Crystal record: RuMo5CN5 (P3m1)

RuMo5CN5 was built from WMo5CN5 (P3m1; itself made from MoN by substitution) by replacing W by Ru.

We optimised the atoms and lattice with plane-wave PBEsol, keeping the symmetry. For comparison we relaxed it with the machine-learned potential PET-OMat-S.

Computing times, on virtual CPUs of a shared Intel Xeon (Granite Rapids) server
Method | k-points | One run
PBEsol | 12×12×2 | 66 s on 1 CPU
r2SCAN | 12×12×2 | 2.5 min on 1 CPU
PET-OMat-S | n/a | under 1 s on 1 CPU
One run is the wall time to compute the 12-atom cell from scratch, at fixed geometry with those k-points, plus any analysis of its bands, orbitals and charges, which differs between methods.

A machine-learned potential finds that this structure, once disturbed, distorts and gains at least 8 meV per atom. The density of states is a broadened average over interpolated bands, and can be 20% or more from the value at the Fermi level itself. The formation energy's elemental references include diamond-cubic C.

The crystal is trigonal (P3m1). Its primitive cell in POSCAR format:
RuMo5CN5
1.0
2.466 0 -1.4238
-2.466 0 -1.4238
0 16.7968 0
C N Mo Ru
1 5 5 1
Direct
0.3333 0.6667 0.2519
0.6667 0.3333 0.0826
0.6667 0.3333 0.4216
0.3333 0.6667 0.5854
0.6667 0.3333 0.7495
0.3333 0.6667 0.9155
0 0 0.9988
0 0 0.1677
0 0 0.3347
0 0 0.6637
0 0 0.8311
0 0 0.4974

Property | PBEsol | PET-OMat-S
Formation energy (eV/atom) | −0.328 | −0.235
Volume per atom (Å³) | 9.83 | 10.14
Bulk modulus (GPa) | 357 | 285
Density of states within 0.4 eV of E_F (states/eV per atom) | 0.56 | n/a
Shear modulus (GPa) | 191 | 159
Debye temperature from elasticity (K) | 701 | 641

It has no band gap in PBEsol, and the states at the Fermi level are mainly Mo d and Ru d.

At 0 K, PET-OMat-S finds it unstable, with imaginary vibration in a supercell of 48 atoms (down to 135i cm⁻¹).